Relaxed structures: SrMnBi2

In SrMnBi2 at 1.5 GPa, every Bi atom was replaced by P, As, Sn or Sb. Each began in the structure of SrMnBi2, and the atoms and the lattice relaxed at 1.5 GPa within its symmetry.

SrMnP2 (I4/mmm), at 1.5 GPa, spin-polarized, relaxed in PBEsol (VASP):
{"group": "I4/mmm", "cell": {"a": 3.661, "c": 21.705}, "sites": [["Mn", "4d", 0, 0.5, 0.25], ["P", "4c", 0, 0.5, 0], ["P", "4e", 0, 0, 0.3124], ["Sr", "4e", 0, 0, 0.112]]}

SrMnAs2 (I4/mmm), at 1.5 GPa, spin-polarized, relaxed in PBEsol (VASP):
{"group": "I4/mmm", "cell": {"a": 3.922, "c": 21.783}, "sites": [["As", "4c", 0, 0.5, 0], ["As", "4e", 0, 0, 0.3172], ["Mn", "4d", 0, 0.5, 0.25], ["Sr", "4e", 0, 0, 0.1125]]}
